Relaxed structures: ScPd5Te

In ScPd5Te, one Te atom in 4 was replaced by P, Cl or I. All runs used one cell of 28 atoms, in which the atoms and the lattice relaxed.

ScPd5Te (P4/mmm), relaxed in HSE12s:
{"group": "P4/mmm", "cell": {"a": 4.138, "c": 7.076}, "sites": [["Pd", "1c", 0.5, 0.5, 0], ["Pd", "4i", 0, 0.5, 0.265], ["Sc", "1a", 0, 0, 0], ["Te", "1d", 0.5, 0.5, 0.5]]}

P substituting for Te in ScPd5Te (P4/mmm), 1 in 4, relaxed in r2SCAN:
{"group": "I4/mmm", "cell": {"a": 8.142, "c": 14.298}, "sites": [["P", "2b", 0, 0, 0.5], ["Pd", "4d", 0, 0.5, 0.25], ["Pd", "4e", 0, 0, 0.2522], ["Pd", "16n", 0, 0.2406, 0.3904], ["Pd", "16n", 0, 0.2508, 0.1192], ["Sc", "8f", 0.25, 0.25, 0.25], ["Te", "2a", 0, 0, 0], ["Te", "4c", 0, 0.5, 0]]}

P substituting for Te in ScPd5Te (P4/mmm), 1 in 4, relaxed in PBEsol:
{"group": "I4/mmm", "cell": {"a": 8.063, "c": 14.224}, "sites": [["P", "2b", 0, 0, 0.5], ["Pd", "4d", 0, 0.5, 0.25], ["Pd", "4e", 0, 0, 0.2522], ["Pd", "16n", 0, 0.2409, 0.3909], ["Pd", "16n", 0, 0.2508, 0.1187], ["Sc", "8f", 0.25, 0.25, 0.25], ["Te", "2a", 0, 0, 0], ["Te", "4c", 0, 0.5, 0]]}

P substituting for Te in ScPd5Te (P4/mmm), 1 in 4, relaxed in HSE06:
{"group": "I4/mmm", "cell": {"a": 8.223, "c": 13.951}, "sites": [["P", "2b", 0, 0, 0.5], ["Pd", "4d", 0, 0.5, 0.25], ["Pd", "4e", 0, 0, 0.2514], ["Pd", "16n", 0, 0.2401, 0.3918], ["Pd", "16n", 0, 0.2508, 0.1168], ["Sc", "8f", 0.25, 0.25, 0.25], ["Te", "2a", 0, 0, 0], ["Te", "4c", 0, 0.5, 0]]}

P substituting for Te in ScPd5Te (P4/mmm), 1 in 4, relaxed in HSE12s:
{"group": "I4/mmm", "cell": {"a": 8.229, "c": 13.896}, "sites": [["P", "2b", 0, 0, 0.5], ["Pd", "4d", 0, 0.5, 0.25], ["Pd", "4e", 0, 0, 0.2513], ["Pd", "16n", 0, 0.24, 0.3918], ["Pd", "16n", 0, 0.2509, 0.1166], ["Sc", "8f", 0.25, 0.25, 0.25], ["Te", "2a", 0, 0, 0], ["Te", "4c", 0, 0.5, 0]]}

Cl substituting for Te in ScPd5Te (P4/mmm), 1 in 4, relaxed in r2SCAN:
{"group": "I4/mmm", "cell": {"a": 8.075, "c": 14.876}, "sites": [["Cl", "2b", 0, 0, 0.5], ["Pd", "4d", 0, 0.5, 0.25], ["Pd", "4e", 0, 0, 0.2479], ["Pd", "16n", 0, 0.2483, 0.3769], ["Pd", "16n", 0, 0.2505, 0.1179], ["Sc", "8f", 0.25, 0.25, 0.25], ["Te", "2a", 0, 0, 0], ["Te", "4c", 0, 0.5, 0]]}

Cl substituting for Te in ScPd5Te (P4/mmm), 1 in 4, relaxed in PBEsol:
{"group": "I4/mmm", "cell": {"a": 8.005, "c": 14.707}, "sites": [["Cl", "2b", 0, 0, 0.5], ["Pd", "4d", 0, 0.5, 0.25], ["Pd", "4e", 0, 0, 0.2486], ["Pd", "16n", 0, 0.2479, 0.3787], ["Pd", "16n", 0, 0.2504, 0.1175], ["Sc", "8f", 0.25, 0.25, 0.25], ["Te", "2a", 0, 0, 0], ["Te", "4c", 0, 0.5, 0]]}

Cl substituting for Te in ScPd5Te (P4/mmm), 1 in 4, relaxed in HSE06:
{"group": "I4/mmm", "cell": {"a": 8.128, "c": 14.608}, "sites": [["Cl", "2b", 0, 0, 0.5], ["Pd", "4d", 0, 0.5, 0.25], ["Pd", "4e", 0, 0, 0.2474], ["Pd", "16n", 0, 0.2487, 0.3784], ["Pd", "16n", 0, 0.2505, 0.1156], ["Sc", "8f", 0.25, 0.25, 0.25], ["Te", "2a", 0, 0, 0], ["Te", "4c", 0, 0.5, 0]]}

Cl substituting for Te in ScPd5Te (P4/mmm), 1 in 4, relaxed in HSE12s:
{"group": "I4/mmm", "cell": {"a": 8.143, "c": 14.529}, "sites": [["Cl", "2b", 0, 0, 0.5], ["Pd", "4d", 0, 0.5, 0.25], ["Pd", "4e", 0, 0, 0.2468], ["Pd", "16n", 0, 0.2486, 0.3783], ["Pd", "16n", 0, 0.2508, 0.1154], ["Sc", "8f", 0.25, 0.25, 0.25], ["Te", "2a", 0, 0, 0], ["Te", "4c", 0, 0.5, 0]]}

I substituting for Te in ScPd5Te (P4/mmm), 1 in 4, relaxed in r2SCAN:
{"group": "I4/mmm", "cell": {"a": 8.105, "c": 15.017}, "sites": [["I", "2b", 0, 0, 0.5], ["Pd", "4d", 0, 0.5, 0.25], ["Pd", "4e", 0, 0, 0.2473], ["Pd", "16n", 0, 0.2503, 0.119], ["Pd", "16n", 0, 0.2509, 0.3754], ["Sc", "8f", 0.25, 0.25, 0.25], ["Te", "2a", 0, 0, 0], ["Te", "4c", 0, 0.5, 0]]}

I substituting for Te in ScPd5Te (P4/mmm), 1 in 4, relaxed in PBEsol:
{"group": "I4/mmm", "cell": {"a": 8.009, "c": 14.94}, "sites": [["I", "2b", 0, 0, 0.5], ["Pd", "4d", 0, 0.5, 0.25], ["Pd", "4e", 0, 0, 0.248], ["Pd", "16n", 0, 0.2501, 0.1185], ["Pd", "16n", 0, 0.2508, 0.377], ["Sc", "8f", 0.25, 0.25, 0.25], ["Te", "2a", 0, 0, 0], ["Te", "4c", 0, 0.5, 0]]}

I substituting for Te in ScPd5Te (P4/mmm), 1 in 4, relaxed in HSE06:
{"group": "I4/mmm", "cell": {"a": 8.238, "c": 14.441}, "sites": [["I", "2b", 0, 0, 0.5], ["Pd", "4d", 0, 0.5, 0.25], ["Pd", "4e", 0, 0, 0.2474], ["Pd", "16n", 0, 0.2504, 0.1171], ["Pd", "16n", 0, 0.251, 0.3784], ["Sc", "8f", 0.25, 0.25, 0.25], ["Te", "2a", 0, 0, 0], ["Te", "4c", 0, 0.5, 0]]}

I substituting for Te in ScPd5Te (P4/mmm), 1 in 4, relaxed in HSE12s:
{"group": "I4/mmm", "cell": {"a": 8.26, "c": 14.337}, "sites": [["I", "2b", 0, 0, 0.5], ["Pd", "4d", 0, 0.5, 0.25], ["Pd", "4e", 0, 0, 0.2473], ["Pd", "16n", 0, 0.2505, 0.117], ["Pd", "16n", 0, 0.251, 0.3785], ["Sc", "8f", 0.25, 0.25, 0.25], ["Te", "2a", 0, 0, 0], ["Te", "4c", 0, 0.5, 0]]}
